Tetragonal V3Re2Al from first principles

This crystal was built from V3W2Al (P4/mmm) by replacing W by Ta, then replacing Ta by Re.

The geometry is from r2SCAN (our DFT code, 500 eV cutoff) under symmetry constraints. Values from PBEsol (our DFT code) and the machine-learned potential PET-OMat-S follow a separate relaxation.

Computing times, on virtual CPUs of a shared AMD EPYC server
Method | k-points | One run
r2SCAN (our DFT code) | 11×11×4 | 58 s on 1 CPU
r2SCAN (VASP) | 11×11×4 | not given
PBEsol (our DFT code) | 11×11×4 | 41 s on 1 CPU
r2SCAN+rVV10 (our DFT code) | 11×11×4 | 38 s on 1 CPU
PET-OMat-S | n/a | under 1 s on 1 CPU
One run is the wall time to compute the 6-atom cell from scratch, at fixed geometry with those k-points, plus any analysis of its bands, orbitals and charges, which differs between methods.

r2SCAN tends to overstate a metal's moments. The density of states is a broadened average over interpolated bands, and can be 20% or more from the value at the Fermi level itself. Bulk V3Re2Al was computed with parallel spins. At its relaxed geometry under PBEsol, one antiparallel start ends within 15 meV per magnetic atom, so the true order is left open. That test may not hold for r2SCAN, which finds much larger moments.

The crystal is tetragonal (P4/mmm). Its primitive cell in JSON:
{"lattice_angstrom": [[3.0578, 0.0, 0.0], [0.0, 3.0578, 0.0], [0.0, 0.0, 8.9835]], "species": ["Al", "V", "V", "V", "Re", "Re"], "fractional": [[0.5, 0.5, 0.5], [0.0, 0.0, 0.0], [0.0, 0.0, 0.3247], [0.0, 0.0, 0.6753], [0.5, 0.5, 0.1686], [0.5, 0.5, 0.8314]]}

Property | r2SCAN | PBEsol | PET-OMat-S
Formation energy (eV/atom) | −0.368 | −0.280 | −0.284
Spin moment per atom (μB) | 0.31 | 0.18 | n/a
Volume per atom (Å³) | 14.00 | 13.72 | 14.10
Bulk modulus (GPa) | n/a | 227 | 212
Density of states at E_F (states/eV per atom) | 0.57 | 0.91 | n/a

It has no band gap in r2SCAN, and the states at the Fermi level are mainly V d. The hybrid HSE06 in our DFT code has no result, as its electronic state failed the program's own checks.

At 0 K, PBEsol finds no imaginary vibration at the zone centre.